Trigonal Cd4Zn3Se7 from first principles

Cd4Zn3Se7 was derived from Cd4Zn3S7 (R3m; itself made from CdS by substitution) by replacing S by Se.

Method
We optimised the atoms and lattice with plane-wave r2SCAN, keeping the symmetry. We then ran the hybrid HSE06 on the result.

Computing times, on virtual CPUs of a shared AMD EPYC server
Method | k-points | One run
r2SCAN | 7×7×7 | 2.9 min on 2 CPUs
HSE06 | 4×4×4 | 86 s on 6 CPUs
revPBE0+SOC | 4×4×4 | 8.1 min on 16 CPUs
One run is the wall time to compute the 14-atom cell from scratch, at fixed geometry with those k-points, plus any analysis of its bands, orbitals and charges, which differs between methods.

For the thermal conductivity, force constants were fitted to randomly displaced supercells, with k-meshes of their own, for the phonons' Boltzmann equation with three-phonon, four-phonon and isotope scattering. The crystal is perfect, ordered and at its 0 K volume, and conduction and scattering by electrons are left out. With r2SCAN or PBEsol, half of about 90 measured crystals came within a fifth and nine in ten within a factor of 2, not counting the softest and most anharmonic, for which no value is given. Heat that tunnels between modes is added, by Wigner's formula. Where no program gave Born charges under r2SCAN, PBEsol's were used, which in eleven tests changed a value by up to 4%. A random alloy can conduct several times less than an ordered one, and tens of times less if its masses differ widely. A learned potential lacks long-range dipole forces, and is typically 10 to 25% from DFT.

Structure
Trigonal, R3m (No. 160, hexagonal axes), with a = 4.181 Å, c = 72.521 Å
Se 3a (0, 0, 0.9673), 3a (0, 0, 0.2501), 3a (0, 0, 0.5397), 3a (0, 0, 0.8227), 3a (0, 0, 0.1056), 3a (0, 0, 0.3884), 3a (0, 0, 0.6777)
Zn 3a (0, 0, 0.0010), 3a (0, 0, 0.5734), 3a (0, 0, 0.7115)
Cd 3a (0, 0, 0.2866), 3a (0, 0, 0.8591), 3a (0, 0, 0.1420), 3a (0, 0, 0.4249)

Properties
Property | r2SCAN | HSE06
Band gap (eV) | 1.13 | 1.62
Formation energy (eV/atom) | −0.772 | n/a
Volume per atom (Å³) | 26.14 | n/a
Mean lattice thermal conductivity at 300 K (W/(m K)) | 4.21 | n/a

In r2SCAN the gap is direct; the valence edge is mainly Se p; the conduction edge is mainly Cd s, Zn s and Se s. revPBE0 typically makes a semiconductor's gap 0.6 eV too wide. The hybrid revPBE0+SOC in a DFT program disagrees on the band gap, giving 2.22 eV. PBEsol in a DFT program disagrees on the band gap, giving 0.56 eV.

Stability
At 0 K, r2SCAN finds no imaginary vibration at the zone centre.